Relaxed structures: La2YGaN

One point defect at a time was put into La2YGaN: N vacancy; Ga-on-La antisite; Y interstitial. The perfect cell has 30 atoms. Its lattice was held, and the atoms relaxed.

A neutral N vacancy in La2YGaN (P4/mmm), 30-atom cell, relaxed in r2SCAN:
{"group": "C2/m", "cell": {"a": 14.333, "b": 9.565, "c": 11.331, "beta": 108.43}, "sites": [["Ga", "4e", 0.25, 0.25, 0], ["Ga", "8j", 0.0833, 0.2504, 0.3329], ["La", "2c", 0, 0, 0.5], ["La", "2d", 0, 0.5, 0.5], ["La", "4i", 0.0834, 0, 0.8315], ["La", "4i", 0.0846, 0.5, 0.8323], ["La", "4i", 0.1677, 0, 0.1688], ["La", "4i", 0.1683, 0.5, 0.1677], ["La", "4i", 0.2491, 0, 0.4996], ["N", "2b", 0, 0.5, 0], ["N", "4i", 0.1654, 0, 0.6684], ["N", "4i", 0.1681, 0.5, 0.667], ["Y", "4g", 0, 0.2609, 0], ["Y", "8j", 0.1666, 0.2502, 0.6662]]}

A neutral N vacancy in La2YGaN (P4/mmm), 30-atom cell, relaxed in PBEsol:
{"group": "C2/m", "cell": {"a": 14.152, "b": 9.45, "c": 11.188, "beta": 108.43}, "sites": [["Ga", "4e", 0.25, 0.25, 0], ["Ga", "8j", 0.0833, 0.2503, 0.333], ["La", "2c", 0, 0, 0.5], ["La", "2d", 0, 0.5, 0.5], ["La", "4i", 0.0827, 0, 0.831], ["La", "4i", 0.0844, 0.5, 0.8323], ["La", "4i", 0.1675, 0, 0.1697], ["La", "4i", 0.168, 0.5, 0.1674], ["La", "4i", 0.2489, 0, 0.5003], ["N", "2b", 0, 0.5, 0], ["N", "4i", 0.1648, 0, 0.6699], ["N", "4i", 0.1693, 0.5, 0.6674], ["Y", "4g", 0, 0.2606, 0], ["Y", "8j", 0.1668, 0.2503, 0.6671]]}

A neutral Ga-on-La antisite in La2YGaN (P4/mmm), 30-atom cell, relaxed in r2SCAN (doubtful: the cell's symmetry or starting geometry may have kept it from a lower structure):
{"group": "C2/m", "cell": {"a": 14.333, "b": 9.565, "c": 11.331, "beta": 108.43}, "sites": [["Ga", "2c", 0, 0, 0.5], ["Ga", "4e", 0.25, 0.25, 0], ["Ga", "8j", 0.0864, 0.259, 0.3306], ["La", "2d", 0, 0.5, 0.5], ["La", "4i", 0.065, 0, 0.8129], ["La", "4i", 0.0783, 0.5, 0.8287], ["La", "4i", 0.173, 0.5, 0.1628], ["La", "4i", 0.1775, 0, 0.1549], ["La", "4i", 0.2372, 0, 0.489], ["N", "2a", 0, 0, 0], ["N", "2b", 0, 0.5, 0], ["N", "4i", 0.1668, 0.5, 0.6613], ["N", "4i", 0.1715, 0, 0.673], ["Y", "4g", 0, 0.2497, 0], ["Y", "8j", 0.1509, 0.2446, 0.6467]]}

A neutral Ga-on-La antisite in La2YGaN (P4/mmm), 30-atom cell, relaxed in PBEsol (doubtful: the cell's symmetry or starting geometry may have kept it from a lower structure):
{"group": "C2/m", "cell": {"a": 14.152, "b": 9.45, "c": 11.188, "beta": 108.43}, "sites": [["Ga", "2c", 0, 0, 0.5], ["Ga", "4e", 0.25, 0.25, 0], ["Ga", "8j", 0.0871, 0.2601, 0.3313], ["La", "2d", 0, 0.5, 0.5], ["La", "4i", 0.065, 0, 0.8125], ["La", "4i", 0.0787, 0.5, 0.8285], ["La", "4i", 0.1718, 0.5, 0.1626], ["La", "4i", 0.1761, 0, 0.1546], ["La", "4i", 0.237, 0, 0.4898], ["N", "2a", 0, 0, 0], ["N", "2b", 0, 0.5, 0], ["N", "4i", 0.1679, 0.5, 0.6621], ["N", "4i", 0.1694, 0, 0.6723], ["Y", "4g", 0, 0.2502, 0], ["Y", "8j", 0.1543, 0.2465, 0.6499]]}

A neutral Y interstitial in La2YGaN (P4/mmm), 30-atom cell, relaxed in r2SCAN (doubtful: the cell's symmetry or starting geometry may have kept it from a lower structure):
{"group": "C2/m", "cell": {"a": 14.333, "b": 9.565, "c": 11.331, "beta": 108.43}, "sites": [["Ga", "4g", 0, 0.2093, 0], ["Ga", "8j", 0.1652, 0.2489, 0.6612], ["La", "2c", 0, 0, 0.5], ["La", "2d", 0, 0.5, 0.5], ["La", "4i", 0.0845, 0, 0.8306], ["La", "4i", 0.0961, 0.5, 0.8106], ["La", "4i", 0.169, 0, 0.1691], ["La", "4i", 0.1908, 0.5, 0.1898], ["La", "4i", 0.2494, 0, 0.4966], ["N", "4i", 0.0824, 0, 0.3332], ["N", "4i", 0.0864, 0.5, 0.3416], ["N", "4i", 0.2442, 0, 0.0002], ["Y", "2b", 0, 0.5, 0], ["Y", "4e", 0.25, 0.25, 0], ["Y", "8j", 0.08, 0.2529, 0.3198]]}

A neutral Y interstitial in La2YGaN (P4/mmm), 30-atom cell, relaxed in PBEsol (doubtful: the cell's symmetry or starting geometry may have kept it from a lower structure):
{"group": "C2/m", "cell": {"a": 14.152, "b": 9.45, "c": 11.188, "beta": 108.43}, "sites": [["Ga", "4g", 0, 0.2079, 0], ["Ga", "8j", 0.1648, 0.249, 0.6596], ["La", "2c", 0, 0, 0.5], ["La", "2d", 0, 0.5, 0.5], ["La", "4i", 0.0847, 0, 0.8304], ["La", "4i", 0.0964, 0.5, 0.8093], ["La", "4i", 0.1694, 0, 0.1693], ["La", "4i", 0.1918, 0.5, 0.1913], ["La", "4i", 0.2498, 0, 0.4964], ["N", "4i", 0.0826, 0, 0.3332], ["N", "4i", 0.0857, 0.5, 0.3393], ["N", "4i", 0.2463, 0, 0.0001], ["Y", "2b", 0, 0.5, 0], ["Y", "4e", 0.25, 0.25, 0], ["Y", "8j", 0.08, 0.2521, 0.32]]}
